Relaxed structures: Ta2NbN3

One point defect at a time was put into Ta2NbN3: Ta-on-Nb antisite; Nb-on-Ta antisite (6-fold site). The perfect cell has 36 atoms. Its lattice was held, and the atoms relaxed.

A neutral Ta-on-Nb antisite in Ta2NbN3 (P-6), 36-atom cell, relaxed in PBE (Quantum ESPRESSO):
{"group": "R3", "cell": {"a": 9.062, "c": 17.528}, "sites": [["N", "9b", 0.0724, 0.8688, 0.9996], ["N", "9b", 0.0724, 0.8688, 0.8337], ["N", "9b", 0.0725, 0.8678, 0.3333], ["N", "9b", 0.0726, 0.8679, 0.1668], ["N", "9b", 0.0728, 0.8683, 0.4999], ["N", "9b", 0.0729, 0.8684, 0.6667], ["Nb", "3a", 0, 0, 0.0836], ["Nb", "3a", 0, 0, 0.2501], ["Nb", "3a", 0, 0, 0.4166], ["Nb", "3a", 0, 0, 0.5832], ["Nb", "3a", 0, 0, 0.7498], ["Ta", "3a", 0, 0, 0.9167], ["Ta", "9b", 0.0001, 0.6673, 0.5833], ["Ta", "9b", 0.0002, 0.3334, 0.3331], ["Ta", "9b", 0.0002, 0.3334, 0.1669], ["Ta", "9b", 0.0003, 0.667, 0.75]]}

A neutral Nb-on-Ta antisite (6-fold site) in Ta2NbN3 (P-6), 36-atom cell, relaxed in PBE (Quantum ESPRESSO):
{"group": "R3", "cell": {"a": 9.062, "c": 17.528}, "sites": [["N", "9b", 0.0727, 0.2016, 0.3334], ["N", "9b", 0.0728, 0.2016, 0.1668], ["N", "9b", 0.073, 0.2015, 0.8333], ["N", "9b", 0.073, 0.2014, 0], ["N", "9b", 0.0731, 0.2024, 0.4996], ["N", "9b", 0.0732, 0.2025, 0.6671], ["Nb", "3a", 0, 0, 0.5833], ["Nb", "9b", 0, 0.3331, 0.0833], ["Nb", "9b", 0.0006, 0.3334, 0.5833], ["Ta", "3a", 0, 0, 0.0833], ["Ta", "3a", 0, 0, 0.2501], ["Ta", "3a", 0, 0, 0.4169], ["Ta", "3a", 0, 0, 0.7497], ["Ta", "3a", 0, 0, 0.9166], ["Ta", "9b", 0, 0.6668, 0.6668], ["Ta", "9b", 0.0001, 0.6669, 0.4998]]}
